Relaxed structures: V2RuPt

In V2RuPt, every V atom was replaced by Cr, Hf or Ta. Each began in the structure of V2RuPt, and the atoms and the lattice relaxed within its symmetry.

V2RuPt (Cmmm), relaxed in PBEsol (VASP):
{"group": "Cmmm", "cell": {"a": 7.161, "b": 7.703, "c": 3.917}, "sites": [["Pt", "4e", 0.25, 0.25, 0], ["Ru", "4h", 0.2213, 0.5, 0.5], ["V", "2a", 0, 0, 0], ["V", "2b", 0, 0.5, 0], ["V", "4j", 0, 0.2139, 0.5]]}

Cr2RuPt (started in Pmmm), unstable to distortion according to a learned potential, relaxed in PBEsol (VASP):
{"group": "P4/mmm", "cell": {"a": 3.733, "c": 3.655}, "sites": [["Cr", "2f", 0, 0.5, 0], ["Pt", "1d", 0.5, 0.5, 0.5], ["Ru", "1b", 0, 0, 0.5]]}

Hf2RuPt (started in Pmmm), unstable to distortion according to a learned potential, relaxed in PBEsol (VASP) (doubtful: it relaxed to a cell whose proportions differ from the given one's by over 8%):
{"group": "P4/mmm", "cell": {"a": 4.614, "c": 3.215}, "sites": [["Hf", "2f", 0, 0.5, 0], ["Pt", "1d", 0.5, 0.5, 0.5], ["Ru", "1b", 0, 0, 0.5]]}

Ta2RuPt (Cmmm), relaxed in PBEsol (VASP):
{"group": "Cmmm", "cell": {"a": 7.567, "b": 8.055, "c": 4.129}, "sites": [["Pt", "4e", 0.25, 0.25, 0], ["Ru", "4h", 0.2249, 0.5, 0.5], ["Ta", "2a", 0, 0, 0], ["Ta", "2b", 0, 0.5, 0], ["Ta", "4j", 0, 0.2246, 0.5]]}

Ta2RuPt (Cmmm), held on the lattice of V2RuPt, relaxed in r2SCAN (VASP):
{"group": "Cmmm", "cell": {"a": 7.17, "b": 7.774, "c": 3.954}, "sites": [["Pt", "4e", 0.25, 0.25, 0], ["Ru", "4h", 0.2253, 0.5, 0.5], ["Ta", "2a", 0, 0, 0], ["Ta", "2b", 0, 0.5, 0], ["Ta", "4j", 0, 0.2251, 0.5]]}

Ta2RuPt (Cmmm), held on the lattice of V2RuPt, relaxed in PBEsol (VASP):
{"group": "Cmmm", "cell": {"a": 7.161, "b": 7.703, "c": 3.917}, "sites": [["Pt", "4e", 0.25, 0.25, 0], ["Ru", "4h", 0.2333, 0.5, 0.5], ["Ta", "2a", 0, 0, 0], ["Ta", "2b", 0, 0.5, 0], ["Ta", "4j", 0, 0.2327, 0.5]]}
